Relaxed structures: Co3Pt2Ni3

The amount of Cu in strained Co3Pt2Ni3 was varied, by putting it in place of one Ni atom (next to 4 Co, 4 Ni and 4 Pt) in cells of 32 and 16 atoms. In each cell the atoms and the lattice normal to the strained plane relaxed.

Co3Pt2Ni3 (P-4m2), under +0.8% of biaxial strain in the (001) plane, spin-polarized, relaxed in LDA (VASP):
{"group": "P-4m2", "cell": {"a": 3.598, "c": 7.059}, "sites": [["Co", "1b", 0.5, 0.5, 0], ["Co", "2g", 0, 0.5, 0.2481], ["Ni", "1c", 0.5, 0.5, 0.5], ["Ni", "2g", 0, 0.5, 0.7515], ["Pt", "1a", 0, 0, 0], ["Pt", "1d", 0, 0, 0.5]]}

Cu substituting for Ni (next to 4 Co, 4 Ni and 4 Pt) in Co3Pt2Ni3 (P-4m2), under +0.8% of biaxial strain in the (001) plane, 8.33% Cu, spin-polarized, relaxed in LDA (VASP):
{"group": "I-4m2", "cell": {"a": 7.197, "c": 14.133}, "sites": [["Co", "2a", 0, 0, 0], ["Co", "2b", 0, 0, 0.5], ["Co", "4f", 0, 0.5, 0.0008], ["Co", "8i", 0, 0.2454, 0.3764], ["Co", "8i", 0, 0.2491, 0.8764], ["Cu", "2c", 0, 0.5, 0.25], ["Ni", "2d", 0, 0.5, 0.75], ["Ni", "4e", 0, 0, 0.25], ["Ni", "8i", 0, 0.2486, 0.1239], ["Ni", "8i", 0, 0.2512, 0.6239], ["Pt", "8g", 0.2499, 0.2499, 0], ["Pt", "8h", 0.2488, 0.2512, 0.75]]}

Cu substituting for Ni (next to 4 Co, 4 Ni and 4 Pt) in Co3Pt2Ni3 (P-4m2), under +0.8% of biaxial strain in the (001) plane, 16.7% Cu, spin-polarized, relaxed in LDA (VASP):
{"group": "I-42m", "cell": {"a": 5.089, "c": 14.162}, "sites": [["Co", "4e", 0, 0, 0.2495], ["Co", "8i", 0.2447, 0.2447, 0.6268], ["Cu", "2a", 0, 0, 0], ["Ni", "2b", 0, 0, 0.5], ["Ni", "8i", 0.2489, 0.2489, 0.3735], ["Pt", "4c", 0, 0.5, 0], ["Pt", "4d", 0, 0.5, 0.25]]}
